Relaxed structures: SrSnO3

In SrSnO3, one Sn atom in 8 was replaced by Ti or Mo. All runs used one cell of 40 atoms, in which the atoms and the lattice relaxed.

Ti substituting for Sn in SrSnO3 (Imma), 1 in 8, relaxed in HSE06:
{"group": "C2/m", "cell": {"a": 11.441, "b": 11.373, "c": 9.838, "beta": 125.54}, "sites": [["O", "4i", 0.1495, 0.5, 0.7426], ["O", "4i", 0.1638, 0, 0.7498], ["O", "8j", 0.1037, 0.3747, 0.9571], ["O", "8j", 0.1041, 0.1252, 0.4576], ["O", "8j", 0.1065, 0.1246, 0.9636], ["O", "8j", 0.1073, 0.3782, 0.4714], ["O", "8j", 0.1608, 0.2529, 0.2505], ["Sn", "2c", 0, 0, 0.5], ["Sn", "4f", 0.25, 0.25, 0.5], ["Sn", "4g", 0, 0.2508, 0], ["Sn", "4i", 0.2493, 0.5, 0.0001], ["Sr", "4i", 0.1199, 0.5, 0.2552], ["Sr", "4i", 0.1267, 0, 0.2506], ["Sr", "8j", 0.1201, 0.2532, 0.747], ["Ti", "2d", 0, 0.5, 0.5]]}

Ti substituting for Sn in SrSnO3 (Imma), 1 in 8, relaxed in PBEsol:
{"group": "C2/m", "cell": {"a": 11.466, "b": 11.367, "c": 9.845, "beta": 125.6}, "sites": [["O", "4i", 0.1514, 0.5, 0.7425], ["O", "4i", 0.1678, 0, 0.7496], ["O", "8j", 0.101, 0.3748, 0.9516], ["O", "8j", 0.1017, 0.1251, 0.4525], ["O", "8j", 0.1038, 0.1245, 0.9584], ["O", "8j", 0.1059, 0.3782, 0.4692], ["O", "8j", 0.1644, 0.2533, 0.2504], ["Sn", "2c", 0, 0, 0.5], ["Sn", "4f", 0.25, 0.25, 0.5], ["Sn", "4g", 0, 0.251, 0], ["Sn", "4i", 0.2495, 0.5, 0.0006], ["Sr", "4i", 0.1192, 0.5, 0.2565], ["Sr", "4i", 0.1265, 0, 0.2503], ["Sr", "8j", 0.1189, 0.2535, 0.7464], ["Ti", "2d", 0, 0.5, 0.5]]}

Ti substituting for Sn in SrSnO3 (Imma), 1 in 8, relaxed in r2SCAN:
{"group": "C2/m", "cell": {"a": 11.472, "b": 11.388, "c": 9.858, "beta": 125.57}, "sites": [["O", "4i", 0.1494, 0.5, 0.7431], ["O", "4i", 0.1636, 0, 0.7498], ["O", "8j", 0.1039, 0.3748, 0.9575], ["O", "8j", 0.1042, 0.1252, 0.4579], ["O", "8j", 0.1065, 0.1246, 0.9636], ["O", "8j", 0.1076, 0.3779, 0.4717], ["O", "8j", 0.1605, 0.2528, 0.2505], ["Sn", "2c", 0, 0, 0.5], ["Sn", "4f", 0.25, 0.25, 0.5], ["Sn", "4g", 0, 0.2508, 0], ["Sn", "4i", 0.2494, 0.5, 0.0003], ["Sr", "4i", 0.1201, 0.5, 0.2551], ["Sr", "4i", 0.1269, 0, 0.2506], ["Sr", "8j", 0.1203, 0.2531, 0.747], ["Ti", "2d", 0, 0.5, 0.5]]}

Ti substituting for Sn in SrSnO3 (Imma), 1 in 8, relaxed in r2SCAN+D3(BJ)-ATM:
{"group": "C2/m", "cell": {"a": 11.451, "b": 11.361, "c": 9.836, "beta": 125.59}, "sites": [["O", "4i", 0.1497, 0.5, 0.7432], ["O", "4i", 0.1638, 0, 0.7497], ["O", "8j", 0.1039, 0.3747, 0.9574], ["O", "8j", 0.1041, 0.1252, 0.4576], ["O", "8j", 0.1063, 0.1246, 0.9633], ["O", "8j", 0.1075, 0.3779, 0.4715], ["O", "8j", 0.1608, 0.2529, 0.2504], ["Sn", "2c", 0, 0, 0.5], ["Sn", "4f", 0.25, 0.25, 0.5], ["Sn", "4g", 0, 0.2508, 0], ["Sn", "4i", 0.2494, 0.5, 0.0003], ["Sr", "4i", 0.1201, 0.5, 0.2551], ["Sr", "4i", 0.1269, 0, 0.2505], ["Sr", "8j", 0.1203, 0.253, 0.7471], ["Ti", "2d", 0, 0.5, 0.5]]}

Ti substituting for Sn in SrSnO3 (Imma), 1 in 8, relaxed in r2SCAN0:
{"group": "C2/m", "cell": {"a": 11.382, "b": 11.309, "c": 9.787, "beta": 125.55}, "sites": [["O", "4i", 0.1482, 0.5, 0.7429], ["O", "4i", 0.1614, 0, 0.7499], ["O", "8j", 0.1054, 0.3747, 0.9603], ["O", "8j", 0.1055, 0.1252, 0.4606], ["O", "8j", 0.1079, 0.1246, 0.9663], ["O", "8j", 0.1083, 0.378, 0.473], ["O", "8j", 0.1585, 0.2527, 0.2505], ["Sn", "2c", 0, 0, 0.5], ["Sn", "4f", 0.25, 0.25, 0.5], ["Sn", "4g", 0, 0.2507, 0], ["Sn", "4i", 0.2492, 0.5, 0.9999], ["Sr", "4i", 0.1206, 0.5, 0.2546], ["Sr", "4i", 0.1269, 0, 0.2507], ["Sr", "8j", 0.1209, 0.2528, 0.7473], ["Ti", "2d", 0, 0.5, 0.5]]}

Mo substituting for Sn in SrSnO3 (Imma), 1 in 8, spin-polarized, relaxed in HSE06:
{"group": "C2/m", "cell": {"a": 11.464, "b": 11.385, "c": 9.878, "beta": 125.36}, "sites": [["Mo", "2d", 0, 0.5, 0.5], ["O", "4i", 0.1622, 0, 0.749], ["O", "4i", 0.1623, 0.5, 0.7532], ["O", "8j", 0.1038, 0.1254, 0.9584], ["O", "8j", 0.1045, 0.3768, 0.4638], ["O", "8j", 0.1046, 0.1255, 0.4587], ["O", "8j", 0.105, 0.375, 0.9604], ["O", "8j", 0.1615, 0.2518, 0.2508], ["Sn", "2c", 0, 0, 0.5], ["Sn", "4f", 0.25, 0.25, 0.5], ["Sn", "4g", 0, 0.2502, 0], ["Sn", "4i", 0.249, 0, 0.9985], ["Sr", "4i", 0.1191, 0.5, 0.2493], ["Sr", "4i", 0.1232, 0, 0.2498], ["Sr", "8j", 0.1214, 0.2525, 0.75]]}

Mo substituting for Sn in SrSnO3 (Imma), 1 in 8, spin-polarized, relaxed in r2SCAN:
{"group": "C2/m", "cell": {"a": 11.497, "b": 11.399, "c": 9.897, "beta": 125.38}, "sites": [["Mo", "2d", 0, 0.5, 0.5], ["O", "4i", 0.162, 0, 0.749], ["O", "4i", 0.1625, 0.5, 0.7537], ["O", "8j", 0.1039, 0.1254, 0.9585], ["O", "8j", 0.1044, 0.3765, 0.4634], ["O", "8j", 0.1047, 0.1255, 0.459], ["O", "8j", 0.1052, 0.3751, 0.9608], ["O", "8j", 0.1612, 0.2516, 0.2507], ["Sn", "2c", 0, 0, 0.5], ["Sn", "4f", 0.25, 0.25, 0.5], ["Sn", "4g", 0, 0.2501, 0], ["Sn", "4i", 0.2489, 0, 0.9984], ["Sr", "4i", 0.1193, 0.5, 0.2492], ["Sr", "4i", 0.1232, 0, 0.2496], ["Sr", "8j", 0.1217, 0.2524, 0.7501]]}

Mo substituting for Sn in SrSnO3 (Imma), 1 in 8, spin-polarized, relaxed in r2SCAN+D3(BJ)-ATM:
{"group": "C2/m", "cell": {"a": 11.477, "b": 11.372, "c": 9.876, "beta": 125.41}, "sites": [["Mo", "2d", 0, 0.5, 0.5], ["O", "4i", 0.1622, 0, 0.7489], ["O", "4i", 0.1627, 0.5, 0.7536], ["O", "8j", 0.1038, 0.1254, 0.9582], ["O", "8j", 0.1044, 0.3765, 0.4632], ["O", "8j", 0.1046, 0.1255, 0.4588], ["O", "8j", 0.1051, 0.375, 0.9607], ["O", "8j", 0.1614, 0.2516, 0.2507], ["Sn", "2c", 0, 0, 0.5], ["Sn", "4f", 0.25, 0.25, 0.5], ["Sn", "4g", 0, 0.2501, 0], ["Sn", "4i", 0.2489, 0, 0.9983], ["Sr", "4i", 0.1194, 0.5, 0.2492], ["Sr", "4i", 0.1233, 0, 0.2497], ["Sr", "8j", 0.1218, 0.2524, 0.7501]]}

Mo substituting for Sn in SrSnO3 (Imma), 1 in 8, spin-polarized, relaxed in r2SCAN0:
{"group": "C2/m", "cell": {"a": 11.406, "b": 11.321, "c": 9.828, "beta": 125.37}, "sites": [["Mo", "2d", 0, 0.5, 0.5], ["O", "4i", 0.1599, 0, 0.7489], ["O", "4i", 0.1607, 0.5, 0.7537], ["O", "8j", 0.1051, 0.1254, 0.9609], ["O", "8j", 0.1059, 0.3765, 0.4658], ["O", "8j", 0.1061, 0.1255, 0.4616], ["O", "8j", 0.1065, 0.375, 0.9635], ["O", "8j", 0.1593, 0.2515, 0.2507], ["Sn", "2c", 0, 0, 0.5], ["Sn", "4f", 0.25, 0.25, 0.5], ["Sn", "4g", 0, 0.2501, 0], ["Sn", "4i", 0.2489, 0, 0.9983], ["Sr", "4i", 0.1199, 0.5, 0.2491], ["Sr", "4i", 0.1236, 0, 0.2498], ["Sr", "8j", 0.1221, 0.2522, 0.7502]]}
